CuPbAs (P42/mmc)

This crystal was built from LiPbN (P42/mmc; itself made from LiSrN by substitution) by replacing N by As, then replacing Li by Cu.

The geometry is from PBEsol (420 eV cutoff) under symmetry constraints. Values from the machine-learned potential SevenNet-0 and r2SCAN follow a separate relaxation.

Computing times, on virtual CPUs of a shared Intel Xeon (Granite Rapids) server
Method | k-points | One run
PBEsol | 8×8×5 | 52 s on 1 CPU
r2SCAN | 8×8×5 | 2.6 min on 1 CPU
SevenNet-0 | n/a | under 1 s on 1 CPU
One run is the wall time to compute the 6-atom cell from scratch, at fixed geometry with those k-points, plus any analysis of its bands, orbitals and charges, which differs between methods.

A machine-learned potential finds that this structure, once disturbed, distorts and gains at least 115 meV per atom. The density of states is a broadened average over interpolated bands, and can be 20% or more from the value at the Fermi level itself.

The crystal is tetragonal (P42/mmc). Its primitive cell in POSCAR format:
CuPbAs
1.0
4.4906 0 0
0 4.4906 0
0 0 7.6726
Cu As Pb
2 2 2
Direct
0.5 0.5 0.5
0.5 0.5 0
0 0.5 0
0.5 0 0.5
0 0 0.75
0 0 0.25

Method | Formation energy (eV/atom) | Volume per atom (Å³) | Density of states at E_F (states/eV per atom) | Highest phonon at Γ (cm⁻¹)
PBEsol | 0.282 | 25.79 | 0.22 | 351
SevenNet-0 | 0.245 | 27.47 | n/a | 279
r2SCAN | n/a | 26.67 | 0.18 | n/a

It has no band gap in PBEsol.

At 0 K, PBEsol finds it unstable, with imaginary vibration at the zone centre (down to 83i cm⁻¹). In PBEsol it is unstable against its elements.